Relaxed structures: Si

Films of Si with (001) faces were cut to different thicknesses. Hydrogen caps every broken bond. The in-plane lattice was held at the bulk's, and all atoms relaxed.

The (001) surface of Si (C2/m), 4.7 Å film, hydrogen-capped, relaxed in PBE (Quantum ESPRESSO):
12
Lattice="7.2168 0.0003 0 -1.0362 3.7255 0 0 0 19.751" pbc="T T F"
H 5.884 1.637 6.62
H 0.964 2.275 7.029
Si -0.329 1.915 7.699
H 3.25 0.904 8.142
Si 6.143 3.715 9.016
Si 3.493 0.971 9.624
Si 4.148 3.16 10.127
Si 1.498 0.417 10.735
H 4.39 3.228 11.609
Si 0.752 2.216 12.052
H 6.677 1.857 12.722
H 1.756 2.495 13.131

The (001) surface of Si (C2/m), 17.4 Å film, hydrogen-capped, relaxed in PBE (Quantum ESPRESSO):
28
Lattice="7.2168 0.0003 0 -1.0362 3.7255 0 0 0 32.3821" pbc="T T F"
H 5.796 1.612 6.891
H 0.891 2.255 7.207
Si -0.375 1.903 7.927
H 3.07 0.854 8.008
Si 6.109 3.706 9.253
Si 3.408 0.948 9.467
Si 4.011 3.123 10.111
Si 1.569 0.436 10.851
Si 1.304 2.37 12.189
Si 3.6 3.008 12.435
Si 4.87 1.354 13.527
Si -0.085 1.983 14.066
Si 0.603 0.168 15.438
Si 4.288 1.193 15.794
Si 4.812 3.345 16.588
Si 2.317 0.644 16.944
Si 1.968 2.554 18.316
Si 4.231 3.184 18.855
Si 5.501 1.53 19.947
Si 0.579 2.168 20.194
Si 1.351 0.376 21.531
Si 5.089 1.415 22.272
Si 5.692 3.59 22.915
Si 2.991 0.832 23.129
H 6.03 3.684 24.374
Si 2.259 2.635 24.455
H 0.992 2.283 25.175
H 3.305 2.926 25.491
